Relaxed structures: In5GaN4Sb2

The amount of As in In5GaN4Sb2 was varied, by putting it in place of one N atom (site 3 of 4) in cells of 36, 24 and 12 atoms. In each cell the atoms and the lattice relaxed.

In5GaN4Sb2 (Cm), relaxed in PBEsol:
{"group": "Cm", "cell": {"a": 14.585, "b": 3.71, "c": 8.952, "beta": 103.81}, "sites": [["Ga", "2a", 0.4886, 0, 0.9061], ["In", "2a", 0.0721, 0, 0.6487], ["In", "2a", 0.1059, 0, 0.2264], ["In", "2a", 0.2089, 0.5, 0.9818], ["In", "2a", 0.2402, 0.5, 0.525], ["In", "2a", 0.3852, 0, 0.1892], ["N", "2a", 0.0278, 0.5, 0.1299], ["N", "2a", 0.0846, 0.5, 0.7889], ["N", "2a", 0.1595, 0, 0.4794], ["N", "2a", 0.2259, 0, 0.11], ["Sb", "2a", 0.3575, 0.5, 0.8301], ["Sb", "2a", 0.4038, 0.5, 0.4245]]}

In5GaN4Sb2 (Cm), relaxed in HSE06:
{"group": "Cm", "cell": {"a": 14.491, "b": 3.786, "c": 8.864, "beta": 104.22}, "sites": [["Ga", "2a", 0.4858, 0, 0.9038], ["In", "2a", 0.0706, 0, 0.6477], ["In", "2a", 0.1074, 0, 0.2264], ["In", "2a", 0.2075, 0.5, 0.9806], ["In", "2a", 0.2404, 0.5, 0.5326], ["In", "2a", 0.386, 0, 0.1872], ["N", "2a", 0.0308, 0.5, 0.1324], ["N", "2a", 0.0831, 0.5, 0.7851], ["N", "2a", 0.1616, 0, 0.4826], ["N", "2a", 0.2252, 0, 0.1042], ["Sb", "2a", 0.3607, 0.5, 0.8379], ["Sb", "2a", 0.4009, 0.5, 0.4195]]}

As substituting for N (site 3 of 4) in In5GaN4Sb2 (Cm), 8.33% As, relaxed in r2SCAN:
36
Lattice="2.326 0 -8.721 -7.2828 -5.8045 -0.0605 -7.2828 5.8045 -0.0605" pbc="T T T"
In -8.013 0 -8.639
In -0.744 -1.98 -8.548
In -0.744 1.98 -8.548
Ga -4.912 -3.808 -7.972
Ga -4.912 3.808 -7.972
Ga -4.958 0 -7.931
Sb -3.297 -1.933 -7.37
Sb -10.593 0 -7.42
Sb -3.297 1.933 -7.37
N -6.587 -3.809 -6.974
N -6.587 3.809 -6.974
N -6.645 0 -6.922
In 0.708 0 -5.885
In -6.804 -1.935 -5.737
In -6.804 1.935 -5.737
In -2.49 -2.283 -4.714
In -9.54 0 -4.733
In -2.49 2.283 -4.714
N -8.497 -1.851 -4.282
As -1.323 0 -4.296
N -8.497 1.851 -4.282
Sb -12.114 0 -3.803
Sb -4.984 -1.968 -3.63
Sb -4.984 1.968 -3.63
In -8.303 -1.929 -2.029
In -8.303 1.929 -2.029
In -5.19 -3.933 -1.716
In -5.128 0 -1.688
In -1.047 0 -1.739
In -5.19 3.933 -1.716
N -7.408 -3.858 -1.191
N -7.387 0 -1.191
N -7.408 3.858 -1.191
N -10.314 -1.922 -0.994
N -10.314 1.922 -0.994
N -3.053 0 -0.788

As substituting for N (site 3 of 4) in In5GaN4Sb2 (Cm), 8.33% As, relaxed in PBEsol:
36
Lattice="2.3332 0 -8.848 -7.3916 -5.5649 -0.0843 -7.3916 5.5649 -0.0843" pbc="T T T"
In -0.845 -1.925 -8.752
In -0.845 1.925 -8.752
In -8.04 0 -8.721
Ga -5.116 -3.621 -8.125
Ga -5.004 0 -8.104
Ga -5.116 3.621 -8.125
Sb -10.72 0 -7.525
Sb -3.33 -1.903 -7.419
Sb -3.33 1.903 -7.419
N -6.8 -3.636 -7.178
N -6.8 3.636 -7.178
N -6.666 0 -7.021
In 0.6 0 -6.069
In -6.902 -1.875 -5.817
In -6.902 1.875 -5.817
In -9.651 0 -4.814
In -2.561 -2.197 -4.741
In -2.561 2.197 -4.741
N -8.569 -1.786 -4.336
As -1.305 0 -4.312
N -8.569 1.786 -4.336
Sb -12.314 0 -4.166
Sb -5.095 -2.267 -3.705
Sb -5.095 2.267 -3.705
In -8.397 -1.837 -2.084
In -8.397 1.837 -2.084
In -5.195 0 -1.962
In -1.136 0 -1.748
In -5.293 -4.052 -1.524
In -5.293 4.052 -1.524
N -7.562 -3.703 -1.198
N -7.405 0 -1.228
N -7.562 3.703 -1.198
N -10.408 -1.789 -1.099
N -10.408 1.789 -1.099
N -3.184 0 -0.92

As substituting for N (site 3 of 4) in In5GaN4Sb2 (Cm), 8.33% As, relaxed in HSE06:
36
Lattice="2.3186 0 -8.6925 -7.2673 -5.7941 -0.0623 -7.2673 5.7941 -0.0623" pbc="T T T"
In -8.003 0 -8.614
In -0.747 -1.977 -8.522
In -0.747 1.977 -8.522
Ga -4.91 -3.801 -7.949
Ga -4.953 0 -7.909
Ga -4.91 3.801 -7.949
Sb -10.573 0 -7.395
Sb -3.292 -1.93 -7.346
Sb -3.292 1.93 -7.346
N -6.582 -3.802 -6.95
N -6.582 3.802 -6.95
N -6.639 0 -6.899
In 0.704 0 -5.862
In -6.788 -1.932 -5.714
In -6.788 1.932 -5.714
In -2.486 -2.284 -4.7
In -9.517 0 -4.717
In -2.486 2.284 -4.7
N -8.481 -1.847 -4.268
As -1.328 0 -4.284
N -8.481 1.847 -4.268
Sb -12.084 0 -3.799
Sb -4.969 -1.963 -3.619
Sb -4.969 1.963 -3.619
In -8.284 -1.926 -2.021
In -8.284 1.926 -2.021
In -5.177 -3.927 -1.722
In -5.111 0 -1.693
In -1.043 0 -1.732
In -5.177 3.927 -1.722
N -7.389 -3.851 -1.195
N -7.367 0 -1.196
N -7.389 3.851 -1.195
N -10.291 -1.918 -0.99
N -10.291 1.918 -0.99
N -3.046 0 -0.784

As substituting for N (site 3 of 4) in In5GaN4Sb2 (Cm), 12.5% As, relaxed in r2SCAN:
24
Lattice="-0.005 -7.7774 -0.0028 7.3096 -1.9391 0.0467 -2.3494 3.8907 8.8166" pbc="T T T"
In 4.246 -7.749 0.216
In 4.203 -3.898 0.238
Ga 0.044 -1.949 0.778
Ga 0.047 -5.852 0.868
Sb 1.674 -0.032 1.381
Sb 1.639 -3.876 1.461
N 5.665 -7.811 1.879
N 5.678 -3.843 1.852
In 5.695 -5.821 2.912
In 5.425 -1.936 3.102
In 2.523 -3.644 4.125
In 2.437 -0.271 4.077
As 3.703 -5.872 4.556
N 3.73 -1.923 4.595
Sb 0.02 -3.82 5.163
Sb -0.066 -0.03 5.179
In 3.921 -1.925 6.878
In 3.934 -5.832 7.131
In -0.18 1.974 7.108
In -0.259 -1.94 7.182
N 4.882 -0.026 7.694
N 4.839 -3.853 7.777
N 1.912 -1.927 7.947
N 1.898 1.95 8.038

As substituting for N (site 3 of 4) in In5GaN4Sb2 (Cm), 12.5% As, relaxed in PBEsol:
24
Lattice="-0.0067 -7.7015 -0.005 7.2928 -1.9185 0.0592 -2.3275 3.8547 8.8116" pbc="T T T"
In 4.239 -7.675 0.213
In 4.178 -3.851 0.239
Ga 0.035 -1.929 0.767
Ga 0.036 -5.802 0.871
Sb 1.688 -0.038 1.397
Sb 1.636 -3.839 1.495
N 5.653 -3.793 1.848
N 5.639 -7.741 1.886
In 5.682 -5.758 2.896
In 5.413 -1.919 3.109
In 2.427 -0.278 4.096
In 2.515 -3.61 4.159
As 3.714 -5.822 4.561
N 3.742 -1.905 4.61
Sb -0.005 -3.74 5.141
Sb -0.077 -0.053 5.176
In 3.944 -1.902 6.878
In 3.954 -5.773 7.129
In -0.153 1.97 7.081
In -0.237 -1.92 7.228
N 4.907 -0.023 7.696
N 4.847 -3.812 7.79
N 1.936 -1.903 7.938
N 1.911 1.937 8.014

As substituting for N (site 3 of 4) in In5GaN4Sb2 (Cm), 12.5% As, relaxed in HSE06:
24
Lattice="-0.0045 -7.7698 -0.0029 7.2912 -1.9377 0.0475 -2.3424 3.8872 8.7866" pbc="T T T"
In 4.234 -7.743 0.215
In 4.191 -3.893 0.236
Ga 0.039 -1.948 0.774
Ga 0.044 -5.845 0.865
Sb 1.67 -0.033 1.377
Sb 1.637 -3.871 1.459
N 5.656 -3.842 1.849
N 5.645 -7.802 1.877
In 5.678 -5.815 2.908
In 5.417 -1.936 3.1
In 2.516 -3.637 4.114
In 2.437 -0.274 4.063
As 3.687 -5.864 4.542
N 3.719 -1.924 4.582
Sb 0.02 -3.816 5.145
Sb -0.055 -0.028 5.161
In 3.912 -1.923 6.86
In 3.931 -5.827 7.11
In -0.257 -1.935 7.145
In -0.173 1.972 7.074
N 4.831 -3.849 7.746
N 4.874 -0.027 7.663
N 1.908 -1.926 7.926
N 1.897 1.948 8.014

As substituting for N (site 3 of 4) in In5GaN4Sb2 (Cm), 25% As, relaxed in r2SCAN:
12
Lattice="0 -3.9289 0 -7.4155 1.9645 -0.019 2.4242 0 -9.0924" pbc="T T T"
In -0.709 -1.964 -8.849
Ga -4.885 0 -8.299
Sb -3.309 -1.964 -7.674
N 0.842 -1.964 -7.287
In 0.744 0 -6.174
In -2.722 -1.964 -4.947
As -1.214 0 -4.412
Sb -5.145 -1.964 -3.748
In -1.04 0 -1.762
In -5.221 0 -1.748
N -0.048 -1.964 -1.124
N -3.1 0 -0.815

As substituting for N (site 3 of 4) in In5GaN4Sb2 (Cm), 25% As, relaxed in PBEsol:
12
Lattice="0 -3.854 0 -7.401 1.927 -0.0267 2.4102 0 -9.1706" pbc="T T T"
In -0.731 -1.927 -8.948
Ga -4.896 0 -8.392
Sb -3.274 -1.927 -7.667
N 0.818 -1.927 -7.387
In 0.726 0 -6.265
In -2.754 -1.927 -4.918
As -1.18 0 -4.433
Sb -5.213 -1.927 -3.813
In -5.192 0 -1.778
In -1.019 0 -1.784
N -0.011 -1.927 -1.123
N -3.088 0 -0.864

As substituting for N (site 3 of 4) in In5GaN4Sb2 (Cm), 25% As, relaxed in HSE06:
12
Lattice="0 -3.9168 0 -7.3971 1.9584 -0.0232 2.413 0 -9.0862" pbc="T T T"
In -0.715 -1.958 -8.848
Ga -4.881 0 -8.298
Sb -3.303 -1.958 -7.665
N 0.826 -1.958 -7.283
In 0.736 0 -6.171
In -2.717 -1.958 -4.945
As -1.211 0 -4.405
Sb -5.137 -1.958 -3.755
In -5.205 0 -1.756
In -1.032 0 -1.759
N -0.041 -1.958 -1.124
N -3.094 0 -0.818
